Relaxed structures: Ti2O

In Ti2O, every Ti atom was replaced by Ag, Sn or Pt. Each began in the structure of Ti2O, and the atoms and the lattice relaxed within its symmetry.

Ti2O (P-3m1), relaxed in PBE (VASP):
{"group": "P-3m1", "cell": {"a": 2.98, "c": 4.808}, "sites": [["O", "1a", 0, 0, 0], ["Ti", "2d", "1/3", "2/3", 0.7333]]}

Ti2O (P-3m1), relaxed in LDA (GPAW):
{"group": "P-3m1", "cell": {"a": 2.933, "c": 4.676}, "sites": [["O", "1a", 0, 0, 0], ["Ti", "2d", "1/3", "2/3", 0.7382]]}

Ti2O (P-3m1), relaxed in RPBE (SIESTA):
{"group": "P-3m1", "cell": {"a": 3.001, "c": 4.865}, "sites": [["O", "1a", 0, 0, 0], ["Ti", "2d", "1/3", "2/3", 0.7311]]}

Ag2O (P-3m1), relaxed in PBE (VASP):
{"group": "P-3m1", "cell": {"a": 3.195, "c": 4.98}, "sites": [["Ag", "2d", "1/3", "2/3", 0.7115], ["O", "1a", 0, 0, 0]]}

Ag2O (P-3m1), relaxed in RPBE (SIESTA):
{"group": "P-3m1", "cell": {"a": 3.287, "c": 5.025}, "sites": [["Ag", "2d", "1/3", "2/3", 0.7175], ["O", "1a", 0, 0, 0]]}

Sn2O (P-3m1), unstable to distortion according to a learned potential, relaxed in PBE (VASP):
{"group": "P-3m1", "cell": {"a": 3.267, "c": 6.443}, "sites": [["O", "1a", 0, 0, 0], ["Sn", "2d", "1/3", "2/3", 0.7419]]}

Sn2O (P-3m1), unstable to distortion according to a learned potential, relaxed in r2SCAN (VASP):
{"group": "P-3m1", "cell": {"a": 3.183, "c": 6.655}, "sites": [["O", "1a", 0, 0, 0], ["Sn", "2d", "1/3", "2/3", 0.7504]]}

Sn2O (P-3m1), unstable to distortion according to a learned potential, relaxed in RPBE (SIESTA):
{"group": "P-3m1", "cell": {"a": 3.321, "c": 6.542}, "sites": [["O", "1a", 0, 0, 0], ["Sn", "2d", "1/3", "2/3", 0.7434]]}

Pt2O (P-3m1), unstable to distortion according to a learned potential, relaxed in PBE (VASP):
{"group": "P-3m1", "cell": {"a": 3.475, "c": 3.915}, "sites": [["O", "1a", 0, 0, 0], ["Pt", "2d", "1/3", "2/3", 0.6911]]}

Pt2O (P-3m1), unstable to distortion according to a learned potential, relaxed in LDA (GPAW):
{"group": "P-3m1", "cell": {"a": 3.411, "c": 3.762}, "sites": [["O", "1a", 0, 0, 0], ["Pt", "2d", "1/3", "2/3", 0.6942]]}

Pt2O (P-3m1), unstable to distortion according to a learned potential, relaxed in r2SCAN (VASP):
{"group": "P-3m1", "cell": {"a": 3.415, "c": 3.991}, "sites": [["O", "1a", 0, 0, 0], ["Pt", "2d", "1/3", "2/3", 0.689]]}

Pt2O (P-3m1), unstable to distortion according to a learned potential, relaxed in RPBE (SIESTA):
{"group": "P-3m1", "cell": {"a": 3.461, "c": 4.042}, "sites": [["O", "1a", 0, 0, 0], ["Pt", "2d", "1/3", "2/3", 0.6896]]}

Ag2O (P-3m1), held on the lattice of Ti2O, relaxed in PBE (VASP):
{"group": "P-3m1", "cell": {"a": 2.98, "c": 4.808}, "sites": [["Ag", "2d", "1/3", "2/3", 0.7068], ["O", "1a", 0, 0, 0]]}

Ag2O (P-3m1), held on the lattice of Ti2O, relaxed in r2SCAN (VASP):
{"group": "P-3m1", "cell": {"a": 2.955, "c": 4.822}, "sites": [["Ag", "2d", "1/3", "2/3", 0.7068], ["O", "1a", 0, 0, 0]]}

Ag2O (P-3m1), held on the lattice of Ti2O, relaxed in RPBE (SIESTA):
{"group": "P-3m1", "cell": {"a": 3.001, "c": 4.865}, "sites": [["Ag", "2d", "1/3", "2/3", 0.7092], ["O", "1a", 0, 0, 0]]}
